Relaxed structures: GeSi5

Films of GeSi5 were cut with (001) or (010) faces. Hydrogen caps every broken bond. The in-plane lattice was held at the bulk's, and all atoms relaxed.

GeSi5 (P2/c), relaxed in r2SCAN+rVV10 (our DFT code):
{"group": "P2/c", "cell": {"a": 5.467, "b": 5.467, "c": 8.643, "beta": 108.43}, "sites": [["Ge", "2f", 0.5, 0.1235, 0.75], ["Si", "2e", 0, 0.3736, 0.25], ["Si", "4g", 0.163, 0.1281, 0.0815], ["Si", "4g", 0.331, 0.3781, 0.9174]]}

The (001) surface of GeSi5 (P2/c), 12.3 Å film, hydrogen-capped, relaxed in HSE06 (our DFT code):
26
Lattice="5.4763 0 0 0 5.4759 0 0 0 25.6457" pbc="T T F"
H 0.852 1.116 6.054
H 3.652 3.767 6.069
H 2.191 2.318 7.222
H 4.87 5.121 7.184
Si 0.438 0.68 7.412
Si 3.227 3.365 7.435
Si 4.828 2.267 8.739
Ge 2.078 5.017 8.704
Si 3.459 0.911 10.098
Si 0.701 3.626 10.1
Si 2.07 2.259 11.448
Si 4.772 4.961 11.441
Ge 0.685 0.864 12.823
Si 3.423 3.613 12.823
Si 4.776 2.259 14.198
Si 2.074 4.961 14.205
Si 3.387 0.911 15.547
Si 0.669 3.626 15.546
Si 2.018 2.267 16.907
Ge 4.768 5.017 16.942
Si 0.932 0.68 18.233
Si 3.618 3.365 18.211
H 4.655 2.318 18.424
H 1.976 5.121 18.462
H 0.517 1.116 19.592
H 3.194 3.767 19.577

The (001) surface of GeSi5 (P2/c), 12.3 Å film, hydrogen-capped, relaxed in r2SCAN+rVV10 (our DFT code):
26
Lattice="5.4652 0 0 0 5.4664 0 0 0 25.6457" pbc="T T F"
H 0.842 1.097 6.053
H 3.624 3.755 6.066
H 2.173 2.317 7.244
H 4.858 5.104 7.207
Si 0.436 0.676 7.419
Si 3.214 3.362 7.44
Si 4.818 2.268 8.739
Ge 2.075 5.012 8.71
Si 3.451 0.913 10.101
Si 0.7 3.625 10.101
Si 2.064 2.257 11.45
Si 4.764 4.958 11.443
Ge 0.683 0.867 12.823
Si 3.416 3.61 12.823
Si 4.769 2.257 14.196
Si 2.068 4.958 14.203
Si 3.381 0.913 15.545
Si 0.667 3.625 15.544
Si 2.014 2.268 16.907
Ge 4.757 5.012 16.936
Si 0.931 0.676 18.227
Si 3.618 3.362 18.206
H 4.659 2.317 18.402
H 1.974 5.104 18.438
H 0.525 1.097 19.593
H 3.208 3.755 19.58

The (010) surface of GeSi5 (P2/c), 10.9 Å film, hydrogen-capped, relaxed in HSE06 (our DFT code):
36
Lattice="8.6577 -0.0024 0 -1.7335 5.1947 0 0 0 24.3836" pbc="T T F"
H 5.085 1.556 6.432
H 6.168 3.635 6.432
H 0.906 1.899 6.518
H 1.69 3.294 6.518
H 4.427 0.145 6.551
H 6.826 5.046 6.551
Ge 5.627 2.596 7.389
Si 0.43 0.879 7.46
Si 2.166 4.314 7.46
Si 2.164 -0.001 8.77
Si 7.356 1.728 8.788
Si 3.897 3.463 8.788
Si 6.493 -0.002 10.145
Si 3.053 1.713 10.126
Si -0.457 3.481 10.126
Si 4.757 0.843 11.494
Ge 1.298 2.597 11.508
Si 6.496 4.348 11.494
Si 0.428 0.844 12.89
Ge 5.627 2.596 12.876
Si 2.167 4.35 12.89
Si 2.164 -0.001 14.239
Si 7.381 1.712 14.258
Si 3.872 3.479 14.258
Si 6.493 -0.002 15.613
Si 3.028 1.729 15.595
Si -0.432 3.464 15.595
Si 4.758 0.878 16.924
Si 6.495 4.313 16.924
Ge 1.298 2.597 16.995
H 0.098 0.146 17.832
H 2.497 5.048 17.832
H 5.234 1.898 17.866
H 6.019 3.293 17.866
H 0.756 1.557 17.952
H 1.84 3.636 17.952

The (010) surface of GeSi5 (P2/c), 10.9 Å film, hydrogen-capped, relaxed in PBEsol (GPAW):
36
Lattice="8.6581 0.002 0 -1.7309 5.1963 0 0 0 24.3836" pbc="T T F"
H 5.075 1.528 6.422
H 6.181 3.671 6.422
H 0.916 1.918 6.509
H 1.682 3.279 6.509
H 4.438 0.171 6.553
H 6.819 5.028 6.553
Ge 5.628 2.6 7.385
Si 0.431 0.881 7.461
Si 2.167 4.316 7.461
Si 2.165 0.001 8.771
Si 7.358 1.734 8.789
Si 3.899 3.466 8.789
Si 6.494 0.002 10.143
Si 3.056 1.714 10.124
Si -0.457 3.484 10.124
Si 4.757 0.844 11.493
Ge 1.299 2.599 11.507
Si 6.499 4.356 11.493
Si 0.428 0.843 12.89
Ge 5.628 2.6 12.876
Si 2.17 4.355 12.89
Si 2.165 0.001 14.241
Si 7.385 1.715 14.26
Si 3.872 3.485 14.26
Si 6.494 0.002 15.613
Si 3.029 1.733 15.595
Si -0.431 3.465 15.595
Si 4.76 0.882 16.922
Si 6.496 4.317 16.922
Ge 1.299 2.599 16.999
H 0.109 0.17 17.831
H 2.489 5.027 17.831
H 5.245 1.919 17.875
H 6.012 3.28 17.875
H 0.746 1.527 17.961
H 1.852 3.67 17.961

The (010) surface of GeSi5 (P2/c), 10.9 Å film, hydrogen-capped, relaxed in r2SCAN (our DFT code):
36
Lattice="8.6585 0.0003 0 -1.732 5.1951 0 0 0 24.3836" pbc="T T F"
H 5.088 1.557 6.447
H 6.168 3.639 6.447
H 0.904 1.899 6.516
H 1.693 3.296 6.516
H 4.428 0.149 6.55
H 6.827 5.047 6.55
Ge 5.628 2.598 7.399
Si 0.428 0.879 7.457
Si 2.169 4.317 7.457
Si 2.165 0 8.767
Si 7.359 1.73 8.788
Si 3.897 3.465 8.788
Si 6.494 0 10.145
Si 3.051 1.715 10.125
Si -0.454 3.481 10.125
Si 4.757 0.846 11.495
Ge 1.299 2.598 11.507
Si 6.499 4.35 11.495
Si 0.428 0.846 12.889
Ge 5.628 2.598 12.876
Si 2.169 4.35 12.889
Si 2.165 0 14.239
Si 7.381 1.715 14.258
Si 3.875 3.481 14.258
Si 6.494 0 15.616
Si 3.029 1.73 15.596
Si -0.432 3.465 15.596
Si 4.758 0.879 16.927
Si 6.498 4.317 16.927
Ge 1.299 2.598 16.985
H 0.099 0.149 17.833
H 2.498 5.046 17.833
H 0.759 1.557 17.937
H 5.234 1.899 17.868
H 6.022 3.296 17.868
H 1.838 3.639 17.937

The (010) surface of GeSi5 (P2/c), 10.9 Å film, hydrogen-capped, relaxed in r2SCAN+rVV10 (our DFT code):
36
Lattice="8.6418 0.0011 0 -1.7282 5.1847 0 0 0 24.3836" pbc="T T F"
H 4.425 0.149 6.55
H 5.075 1.554 6.452
H 0.895 1.902 6.517
H 1.698 3.283 6.517
H 6.16 3.633 6.452
H 6.81 5.037 6.55
Ge 5.617 2.593 7.404
Si 0.425 0.878 7.458
Si 2.168 4.307 7.458
Si 2.16 0 8.767
Si 7.344 1.726 8.793
Si 3.891 3.46 8.793
Si 6.481 0.001 10.15
Si 3.045 1.711 10.127
Si -0.452 3.474 10.127
Si 4.747 0.845 11.497
Ge 1.296 2.593 11.507
Si 6.487 4.341 11.497
Si 0.427 0.845 12.887
Ge 5.617 2.593 12.876
Si 2.166 4.34 12.887
Si 2.16 0 14.234
Si 7.366 1.712 14.257
Si 3.869 3.475 14.257
Si 6.481 0.001 15.617
Si 3.023 1.726 15.59
Si -0.43 3.459 15.59
Si 4.746 0.878 16.926
Si 6.489 4.308 16.926
Ge 1.296 2.593 16.979
H 0.104 0.149 17.834
H 2.489 5.036 17.834
H 0.754 1.553 17.932
H 5.216 1.903 17.867
H 6.018 3.284 17.867
H 1.839 3.632 17.932
